Relaxed structures: Zr2In

In Zr2In, every In atom was replaced by Zn, Ga or Cd. Each began in the structure of Zr2In, and the atoms and the lattice relaxed within its symmetry.

Zr2In (P63/mmc), relaxed in GAM (VASP):
{"group": "P6_3/mmc", "cell": {"a": 5.092, "c": 6.11}, "sites": [["In", "2d", "1/3", "2/3", 0.75], ["Zr", "2a", 0, 0, 0], ["Zr", "2c", "1/3", "2/3", 0.25]]}

Zr2In (P63/mmc), relaxed in vdW-DF-cx (VASP):
{"group": "P6_3/mmc", "cell": {"a": 5.019, "c": 5.975}, "sites": [["In", "2d", "1/3", "2/3", 0.75], ["Zr", "2a", 0, 0, 0], ["Zr", "2c", "1/3", "2/3", 0.25]]}

Zr2In (P63/mmc), relaxed in r2SCAN+D3(BJ) (our DFT code):
{"group": "P6_3/mmc", "cell": {"a": 5.034, "c": 6.015}, "sites": [["In", "2d", "1/3", "2/3", 0.75], ["Zr", "2a", 0, 0, 0], ["Zr", "2c", "1/3", "2/3", 0.25]]}

Zr2In (P63/mmc), relaxed in HSE06 (our DFT code):
{"group": "P6_3/mmc", "cell": {"a": 5.049, "c": 6.051}, "sites": [["In", "2d", "1/3", "2/3", 0.75], ["Zr", "2a", 0, 0, 0], ["Zr", "2c", "1/3", "2/3", 0.25]]}

Zr2In (P63/mmc), relaxed in vdW-DF-C09 (SIESTA):
{"group": "P6_3/mmc", "cell": {"a": 5.03, "c": 5.972}, "sites": [["In", "2d", "1/3", "2/3", 0.75], ["Zr", "2a", 0, 0, 0], ["Zr", "2c", "1/3", "2/3", 0.25]]}

Zr2Zn (P63/mmc), relaxed in r2SCAN (our DFT code):
{"group": "P6_3/mmc", "cell": {"a": 4.822, "c": 5.946}, "sites": [["Zn", "2d", "1/3", "2/3", 0.75], ["Zr", "2a", 0, 0, 0], ["Zr", "2c", "1/3", "2/3", 0.25]]}

Zr2Zn (P63/mmc), relaxed in PBEsol (our DFT code):
{"group": "P6_3/mmc", "cell": {"a": 4.77, "c": 5.865}, "sites": [["Zn", "2d", "1/3", "2/3", 0.75], ["Zr", "2a", 0, 0, 0], ["Zr", "2c", "1/3", "2/3", 0.25]]}

Zr2Zn (P63/mmc), relaxed in vdW-DF-cx (VASP):
{"group": "P6_3/mmc", "cell": {"a": 4.78, "c": 5.881}, "sites": [["Zn", "2d", "1/3", "2/3", 0.75], ["Zr", "2a", 0, 0, 0], ["Zr", "2c", "1/3", "2/3", 0.25]]}

Zr2Zn (P63/mmc), relaxed in HSE06 (our DFT code):
{"group": "P6_3/mmc", "cell": {"a": 4.82, "c": 6.018}, "sites": [["Zn", "2d", "1/3", "2/3", 0.75], ["Zr", "2a", 0, 0, 0], ["Zr", "2c", "1/3", "2/3", 0.25]]}

Zr2Ga (P63/mmc), relaxed in GAM (VASP):
{"group": "P6_3/mmc", "cell": {"a": 4.878, "c": 5.901}, "sites": [["Ga", "2d", "1/3", "2/3", 0.75], ["Zr", "2a", 0, 0, 0], ["Zr", "2c", "1/3", "2/3", 0.25]]}

Zr2Ga (P63/mmc), relaxed in vdW-DF-cx (VASP):
{"group": "P6_3/mmc", "cell": {"a": 4.824, "c": 5.784}, "sites": [["Ga", "2d", "1/3", "2/3", 0.75], ["Zr", "2a", 0, 0, 0], ["Zr", "2c", "1/3", "2/3", 0.25]]}

Zr2Ga (P63/mmc), relaxed in HSE06 (our DFT code):
{"group": "P6_3/mmc", "cell": {"a": 4.853, "c": 5.869}, "sites": [["Ga", "2d", "1/3", "2/3", 0.75], ["Zr", "2a", 0, 0, 0], ["Zr", "2c", "1/3", "2/3", 0.25]]}

Zr2Ga (P63/mmc), relaxed in vdW-DF-C09 (SIESTA):
{"group": "P6_3/mmc", "cell": {"a": 4.834, "c": 5.778}, "sites": [["Ga", "2d", "1/3", "2/3", 0.75], ["Zr", "2a", 0, 0, 0], ["Zr", "2c", "1/3", "2/3", 0.25]]}

Zr2Cd (P63/mmc), relaxed in r2SCAN (our DFT code):
{"group": "P6_3/mmc", "cell": {"a": 5.024, "c": 6.083}, "sites": [["Cd", "2d", "1/3", "2/3", 0.75], ["Zr", "2a", 0, 0, 0], ["Zr", "2c", "1/3", "2/3", 0.25]]}

Zr2Cd (P63/mmc), relaxed in PBEsol (our DFT code):
{"group": "P6_3/mmc", "cell": {"a": 4.967, "c": 5.992}, "sites": [["Cd", "2d", "1/3", "2/3", 0.75], ["Zr", "2a", 0, 0, 0], ["Zr", "2c", "1/3", "2/3", 0.25]]}

Zr2Cd (P63/mmc), relaxed in vdW-DF-cx (VASP):
{"group": "P6_3/mmc", "cell": {"a": 4.977, "c": 6.001}, "sites": [["Cd", "2d", "1/3", "2/3", 0.75], ["Zr", "2a", 0, 0, 0], ["Zr", "2c", "1/3", "2/3", 0.25]]}

Zr2Cd (P63/mmc), relaxed in HSE06 (our DFT code):
{"group": "P6_3/mmc", "cell": {"a": 5.02, "c": 6.116}, "sites": [["Cd", "2d", "1/3", "2/3", 0.75], ["Zr", "2a", 0, 0, 0], ["Zr", "2c", "1/3", "2/3", 0.25]]}

Zr2Cd (P63/mmc), held on the lattice of Zr2In, relaxed in r2SCAN (our DFT code):
{"group": "P6_3/mmc", "cell": {"a": 5.061, "c": 6.051}, "sites": [["Cd", "2d", "1/3", "2/3", 0.75], ["Zr", "2a", 0, 0, 0], ["Zr", "2c", "1/3", "2/3", 0.25]]}

Zr2Cd (P63/mmc), held on the lattice of Zr2In, relaxed in PBEsol (our DFT code):
{"group": "P6_3/mmc", "cell": {"a": 5.01, "c": 5.966}, "sites": [["Cd", "2d", "1/3", "2/3", 0.75], ["Zr", "2a", 0, 0, 0], ["Zr", "2c", "1/3", "2/3", 0.25]]}

Zr2Cd (P63/mmc), held on the lattice of Zr2In, relaxed in vdW-DF-cx (VASP):
{"group": "P6_3/mmc", "cell": {"a": 5.019, "c": 5.976}, "sites": [["Cd", "2d", "1/3", "2/3", 0.75], ["Zr", "2a", 0, 0, 0], ["Zr", "2c", "1/3", "2/3", 0.25]]}

Zr2Cd (P63/mmc), held on the lattice of Zr2In, relaxed in HSE06 (our DFT code):
{"group": "P6_3/mmc", "cell": {"a": 5.049, "c": 6.051}, "sites": [["Cd", "2d", "1/3", "2/3", 0.75], ["Zr", "2a", 0, 0, 0], ["Zr", "2c", "1/3", "2/3", 0.25]]}
